Tetragonal Cu3P2 from first principles

Cu3P2 was modelled from Rh3P2 (P-4m2) by replacing Rh by Cu.

The DFT code relaxed the cell in r2SCAN, with the DFT code's soft PAW datasets, plane waves to 500 eV, Gaussian smearing of 0.1 eV. A copy was also relaxed with the hybrid HSE06.

Computing times, on virtual CPUs of a shared AMD EPYC server
Method | k-points | One run
r2SCAN | 12×12×6 | 55 s on 1 CPU
r2SCAN+SOC | 12×12×6 | 96 s on 1 CPU
HSEsol | 10×10×5 | 46 s on 4 CPUs
HSE06 | 10×10×5 | 48 s on 4 CPUs
One run is the wall time to compute the 5-atom cell from scratch, at fixed geometry with those k-points, plus any analysis of its bands, orbitals and charges, which differs between methods.

The formation energy's elemental references include orthorhombic P. The plasma energy is the unscreened one, from the bands' slopes on the Fermi surface, which was sampled on a fine grid of its own, and not on the k-mesh. It is not the plasmon's energy, which is shifted by transitions between bands. Among metals that have been measured, Drude fits to optical data mostly come within 10% of such values for simple and noble metals. They are up to about 40% lower for transition metals and their compounds, and lower still for strongly correlated ones. The mean over directions is a root mean square, and can be far from the value in any one direction: here the values in the basal plane and along c differ by a factor of up to 1.6. The product ρλ of resistivity and mean free path follows from the Fermi surface alone, which was sampled on a fine grid of its own, and not on the k-mesh. It assumes one mean free path λ for all electrons, and gives neither ρ nor λ by itself. The smaller it is, the less resistivity a thin film's or wire's surfaces add. As a guide to real films it is rough: among metals that have been measured, fits to resistivity against thickness match it for some, and are larger for most, at times tenfold. The mean over directions is a harmonic one, and can be far from the value in any one direction: here the values in the basal plane and along c differ by a factor of up to 2.2. HSE06 tends to make a metal's bands too wide and its moments too large, so a GGA is often nearer to measurement.

The crystal is tetragonal (P-4m2). Its primitive cell in JSON:
{"lattice_angstrom": [[3.4526, 0.0, 0.0], [0.0, 3.4526, 0.0], [0.0, 0.0, 5.76]], "species": ["P", "P", "Cu", "Cu", "Cu"], "fractional": [[0.0, 0.5, 0.7284], [0.5, 0.0, 0.2716], [0.0, 0.0, 0.0], [0.0, 0.5, 0.3261], [0.5, 0.0, 0.6739]]}

Property | r2SCAN | HSE06
Formation energy (eV/atom) | 0.047 | 0.120
Volume per atom (Å³) | 13.73 | 13.92
Drude plasma energy (mean over directions), in eV | 7.05 | n/a
Resistivity times mean free path, ρλ (mean over directions), in 10⁻¹⁶ Ω m² | 8.4 | n/a

It has no band gap in r2SCAN, and the states at the Fermi level are mainly P p and Cu d. It has none in HSEsol or HSE06 either.

At 0 K, PBEsol in a DFT program finds an imaginary vibration in a supercell of 160 atoms, which may only come from too few k-points. In r2SCAN it is unstable against its elements.